Relaxed structures: AgAl

One point defect at a time was put into AgAl: Ag vacancy (site 1 of 4); Ag vacancy (site 3 of 4); H interstitial. The perfect cell has 32 atoms. Its lattice was held, and the atoms relaxed.

AgAl (P3m1), relaxed in PBEsol (VASP):
{"group": "P3m1", "cell": {"a": 2.894, "c": 18.013}, "sites": [["Ag", "1a", 0, 0, 0.9991], ["Ag", "1b", "1/3", "2/3", 0.8691], ["Ag", "1c", "2/3", "1/3", 0.1288], ["Ag", "1c", "2/3", "1/3", 0.6261], ["Al", "1a", 0, 0, 0.249], ["Al", "1a", 0, 0, 0.5027], ["Al", "1a", 0, 0, 0.7491], ["Al", "1b", "1/3", "2/3", 0.376]]}

A neutral Ag vacancy (site 1 of 4) in AgAl (P3m1), 32-atom cell, relaxed in PBEsol (VASP):
{"group": "P3m1", "cell": {"a": 5.789, "c": 18.013}, "sites": [["Ag", "1a", 0, 0, 0.1296], ["Ag", "1c", "2/3", "1/3", 0.3728], ["Ag", "1c", "2/3", "1/3", 0.8734], ["Ag", "3d", 0.0018, 0.5009, 0.1279], ["Ag", "3d", 0.1666, 0.3333, 0.3718], ["Ag", "3d", 0.1677, 0.3354, 0.8752], ["Ag", "3d", 0.3333, 0.1667, 0.0014], ["Al", "1a", 0, 0, 0.6244], ["Al", "1b", "1/3", "2/3", 0.2478], ["Al", "1b", "1/3", "2/3", 0.4955], ["Al", "1b", "1/3", "2/3", 0.7551], ["Al", "3d", 0.0011, 0.5005, 0.6251], ["Al", "3d", 0.3328, 0.1664, 0.7538], ["Al", "3d", 0.333, 0.1665, 0.4962], ["Al", "3d", 0.3346, 0.1673, 0.2488]]}

A neutral Ag vacancy (site 3 of 4) in AgAl (P3m1), 32-atom cell, relaxed in PBEsol (VASP):
{"group": "P3m1", "cell": {"a": 5.789, "c": 18.013}, "sites": [["Ag", "1a", 0, 0, 0.8729], ["Ag", "1b", "1/3", "2/3", 0.1352], ["Ag", "1c", "2/3", "1/3", 0.0011], ["Ag", "3d", 0.0002, 0.5001, 0.3733], ["Ag", "3d", 0.0002, 0.5001, 0.8717], ["Ag", "3d", 0.1673, 0.3346, 0.0025], ["Ag", "3d", 0.3346, 0.1673, 0.1318], ["Al", "1b", "1/3", "2/3", 0.6194], ["Al", "1c", "2/3", "1/3", 0.2533], ["Al", "1c", "2/3", "1/3", 0.4936], ["Al", "1c", "2/3", "1/3", 0.7509], ["Al", "3d", 0.1626, 0.3252, 0.4921], ["Al", "3d", 0.1637, 0.3275, 0.2545], ["Al", "3d", 0.1667, 0.3333, 0.7513], ["Al", "3d", 0.3332, 0.1666, 0.6228]]}

A neutral H interstitial in AgAl (P3m1), 32-atom cell, relaxed in PBEsol (VASP):
{"group": "P3m1", "cell": {"a": 5.789, "c": 18.013}, "sites": [["Ag", "1a", 0, 0, 0.375], ["Ag", "1a", 0, 0, 0.8691], ["Ag", "1b", "1/3", "2/3", 0.1329], ["Ag", "1c", "2/3", "1/3", 0.0005], ["Ag", "3d", 0.1697, 0.3394, 0.9998], ["Ag", "3d", 0.3368, 0.1684, 0.1329], ["Ag", "3d", 0.5, 0, 0.3749], ["Ag", "3d", 0.5002, 0.0004, 0.8703], ["Al", "1b", "1/3", "2/3", 0.624], ["Al", "1c", "2/3", "1/3", 0.2529], ["Al", "1c", "2/3", "1/3", 0.4981], ["Al", "1c", "2/3", "1/3", 0.7504], ["Al", "3d", 0.1665, 0.3329, 0.498], ["Al", "3d", 0.1667, 0.3334, 0.2527], ["Al", "3d", 0.1668, 0.3337, 0.7499], ["Al", "3d", 0.3336, 0.1668, 0.624], ["H", "1a", 0, 0, 0.0557]]}
